Crystal record: NaFeGaF6 (P321)

The starting structure is that of LiMgAlF6 (P321), with Mg replaced by Fe, Al replaced by Ga, and Li replaced by Na.

VASP relaxed the atoms and the lattice in PBE+U, with PBE PAW potentials (F, Na_pv, Fe_pv, Ga_d), a 520 eV cutoff, Gaussian smearing of 0.05 eV, U = 5.3 eV on Fe d and 3×3×5 k-points along the computed cell's own vectors. r2SCAN was run once at that geometry, with no U, from the same starting spins. The spins are collinear and spin–orbit coupling is left out, so no moment has an orbital part. An atom's moment is the part within a sphere round it, so the atoms' moments needn't add up to the cell's. In a test, such moments on V to Ni lay typically 0.2 to 0.4 μB from measured ordered moments. In a test, a search of spin orders like the one below ended with antiparallel spins for three in four known antiferromagnets, and with parallel ones for seven in eight ferromagnets.

Computing times, on virtual CPUs of a shared Intel Xeon server
Method | k-points | Work | Runs | Total CPU time
PBE+U (VASP) | 3×3×5 | 1 cell of 27 atoms, relaxed | 5 | 3.7 h
r2SCAN (VASP) | 3×3×5 | 1 cell of 27 atoms, fixed geometry | 1 | 89 min
A total includes any relaxation, mostly from another method's geometry, and further runs for band edges, spin states, other properties or references, whose cells and meshes can differ.

The PBE+U formation energy is against the pure elements, each relaxed by the same method but with no U on Fe. It includes the fitted corrections of Wang et al. (2021) that the Materials Project uses: −0.462 eV for each F and −2.256 eV for each Fe. In a test on known compounds, such values lay typically 0.05 eV per atom from measured enthalpies, and over 0.18 in one case of ten. It doesn't show whether the crystal is stable against other compounds.

The crystal is trigonal, P321 (No. 150), with a = 9.014 Å, c = 4.915 Å. These and the sites are of the conventional cell, and the computed one has 27 atoms.

Element | Site | Position | Spin moment in PBE+U (μB) | Spin moment in r2SCAN (μB)
F | 6g | 0.0842, 0.2071, 0.2123 | 0.02 | 0.02
F | 6g | 0.1305, 0.5669, 0.2687 | 0.02 | 0.03
F | 6g | 0.4655, 0.2155, 0.2753 | 0.01 | 0.02
Na | 3f | 0, 0.7018, 1/2 | 0.00 | 0.00
Fe | 3e | 0, 0.3624, 0 | 3.80 | 3.72
Ga | 1a | 0, 0, 0 | 0.00 | 0.00
Ga | 2d | 2/3, 1/3, 0.4994 | 0.01 | 0.01

Property | Method and value
Net spin moment of the 27-atom cell | PBE+U gives 12.00 μB, r2SCAN gives 12.00 μB
Formation energy | PBE+U gives −2.864 eV/atom
Volume | PBE+U gives 12.81 Å³ per atom

In PBE+U the state given has parallel spins, and a gap at the computed k-points. Its spins started with sizes of 5 μB on Fe. The crystal was first relaxed from a start with parallel spins, and one other pattern of signs was then tried at that geometry. The first state is the one given. The other had antiparallel spins that don't cancel, with a net moment of 4.00 μB for this cell, and lay within 1 meV per atom of Fe of it, above or below. So small a difference leaves the true order open. The relaxation kept the symmetry of the atoms and their starting spins. Any distortions of under 0.02 Å were then averaged out.